Relaxed structures: ScNbO4

In ScNbO4, one Nb atom in 4 was replaced by Re or Ir. All runs used one cell of 24 atoms, in which the atoms and the lattice relaxed.

Re substituting for Nb in ScNbO4 (P2/c), 1 in 4, spin-polarized, relaxed in HSE06:
24
Lattice="-4.6678 0 -5.0735 4.9123 0 -5.1575 4.79 -5.6517 -0.042" pbc="T T T"
Nb 2.564 -3.824 -8.962
Sc 0.214 -0.997 -8.952
O 3.858 -4.951 -8.212
O 3.632 -2.219 -7.998
O 1.519 -3.443 -7.366
O 1.308 -0.642 -7.198
Sc 4.931 -4.656 -6.452
Nb 2.548 -1.795 -6.415
O -0.991 -0.718 -5.631
O 3.787 -0.642 -5.632
O -1.262 -3.418 -5.458
O 3.577 -3.443 -5.465
O 1.463 -2.219 -4.833
O 6.269 -2.177 -4.797
O 6.008 -4.998 -4.678
O 1.238 -4.951 -4.619
Nb 2.531 -3.824 -3.868
Sc 0.092 -1.043 -3.837
O 3.756 -4.998 -3.079
O 3.494 -2.177 -2.961
O 1.445 -3.418 -2.216
O 1.174 -0.718 -2.043
Sc 4.833 -4.656 -1.305
Re 2.426 -1.895 -1.3

Re substituting for Nb in ScNbO4 (P2/c), 1 in 4, spin-polarized, relaxed in PBEsol:
24
Lattice="-4.668 0 -5.0609 4.9147 0 -5.1468 4.7913 -5.636 -0.0429" pbc="T T T"
Nb 2.57 -3.825 -8.939
Sc 0.216 -1.004 -8.932
O 3.867 -4.957 -8.186
O 3.644 -2.22 -7.981
O 1.509 -3.423 -7.351
O 1.307 -0.623 -7.191
Sc 4.935 -4.636 -6.436
Nb 2.55 -1.783 -6.401
O -0.987 -0.698 -5.622
O 3.793 -0.623 -5.612
O 3.591 -3.423 -5.452
O -1.253 -3.399 -5.439
O 1.456 -2.22 -4.822
O 6.273 -2.172 -4.796
O 6.004 -5.002 -4.675
O 1.233 -4.957 -4.617
Nb 2.529 -3.825 -3.864
Sc 0.093 -1.049 -3.828
O 3.764 -5.002 -3.067
O 3.495 -2.172 -2.946
O 1.438 -3.399 -2.217
O 1.172 -0.698 -2.034
Sc 4.833 -4.636 -1.306
Re 2.427 -1.886 -1.297

Re substituting for Nb in ScNbO4 (P2/c), 1 in 4, spin-polarized, relaxed in r2SCAN:
24
Lattice="-4.6827 0 -5.0859 4.923 0 -5.1655 4.8028 -5.6614 -0.0398" pbc="T T T"
Nb 2.567 -3.841 -8.979
Sc 0.21 -1.005 -8.97
O 3.865 -4.971 -8.22
O 3.646 -2.227 -8.01
O 1.511 -3.444 -7.382
O 1.309 -0.631 -7.219
Sc 4.941 -4.657 -6.463
Nb 2.552 -1.789 -6.427
O -0.998 -0.707 -5.641
O 3.795 -0.631 -5.635
O -1.262 -3.419 -5.467
O 3.593 -3.444 -5.472
O 1.457 -2.227 -4.844
O 6.281 -2.182 -4.806
O 6.019 -5.019 -4.692
O 1.238 -4.971 -4.634
Nb 2.536 -3.841 -3.875
Sc 0.09 -1.052 -3.844
O 3.767 -5.019 -3.077
O 3.505 -2.182 -2.962
O 1.443 -3.419 -2.222
O 1.178 -0.707 -2.048
Sc 4.845 -4.657 -1.305
Re 2.431 -1.892 -1.301

Ir substituting for Nb in ScNbO4 (P2/c), 1 in 4, spin-polarized, relaxed in HSE06:
24
Lattice="-4.6644 0 -5.0603 4.9021 0 -5.1375 4.7833 -5.6532 -0.0386" pbc="T T T"
Nb 2.576 -3.842 -8.939
Sc 0.208 -1.01 -8.923
O 3.852 -4.973 -8.191
O 3.618 -2.227 -7.968
O 1.511 -3.42 -7.363
O 1.294 -0.638 -7.175
Sc 4.888 -4.666 -6.408
Nb 2.54 -1.786 -6.393
O -1.031 -0.666 -5.59
O 3.786 -0.638 -5.611
O -1.221 -3.397 -5.416
O 3.569 -3.42 -5.422
O 1.462 -2.227 -4.818
O 6.257 -2.192 -4.819
O 6.001 -5.001 -4.667
O 1.228 -4.973 -4.595
Nb 2.504 -3.842 -3.847
Sc 0.089 -1.061 -3.824
O 3.743 -5.001 -3.058
O 3.488 -2.192 -2.907
O 1.399 -3.397 -2.232
O 1.209 -0.666 -2.058
Sc 4.856 -4.666 -1.317
Ir 2.421 -1.935 -1.294

Ir substituting for Nb in ScNbO4 (P2/c), 1 in 4, spin-polarized, relaxed in PBEsol:
24
Lattice="-4.6583 0 -5.0636 4.8971 0 -5.1423 4.7777 -5.637 -0.0394" pbc="T T T"
Nb 2.569 -3.834 -8.938
Sc 0.209 -1.011 -8.93
O 3.855 -4.969 -8.19
O 3.628 -2.227 -7.97
O 1.494 -3.403 -7.369
O 1.291 -0.621 -7.188
Sc 4.884 -4.659 -6.416
Nb 2.538 -1.777 -6.398
O -1.023 -0.663 -5.586
O 3.785 -0.621 -5.608
O -1.218 -3.39 -5.426
O 3.583 -3.403 -5.428
O 1.448 -2.227 -4.827
O 6.264 -2.168 -4.798
O 5.986 -4.998 -4.679
O 1.222 -4.969 -4.607
Nb 2.507 -3.834 -3.858
Sc 0.09 -1.053 -3.827
O 3.749 -4.998 -3.054
O 3.47 -2.168 -2.935
O 1.397 -3.39 -2.229
O 1.202 -0.663 -2.069
Sc 4.85 -4.659 -1.317
Ir 2.419 -1.938 -1.295

Ir substituting for Nb in ScNbO4 (P2/c), 1 in 4, spin-polarized, relaxed in r2SCAN:
24
Lattice="-4.6804 0 -5.0734 4.9158 0 -5.1481 4.7981 -5.6617 -0.0373" pbc="T T T"
Nb 2.581 -3.858 -8.957
Sc 0.206 -1.018 -8.944
O 3.863 -4.992 -8.202
O 3.635 -2.235 -7.982
O 1.503 -3.419 -7.384
O 1.297 -0.625 -7.199
Sc 4.902 -4.668 -6.421
Nb 2.546 -1.778 -6.407
O -1.033 -0.654 -5.599
O 3.796 -0.625 -5.616
O -1.222 -3.402 -5.427
O 3.589 -3.419 -5.43
O 1.458 -2.235 -4.832
O 6.27 -2.195 -4.827
O 6.017 -5.022 -4.682
O 1.229 -4.992 -4.613
Nb 2.511 -3.858 -3.858
Sc 0.088 -1.069 -3.833
O 3.756 -5.022 -3.059
O 3.503 -2.195 -2.914
O 1.398 -3.402 -2.239
O 1.21 -0.654 -2.067
Sc 4.871 -4.668 -1.32
Ir 2.428 -1.933 -1.296
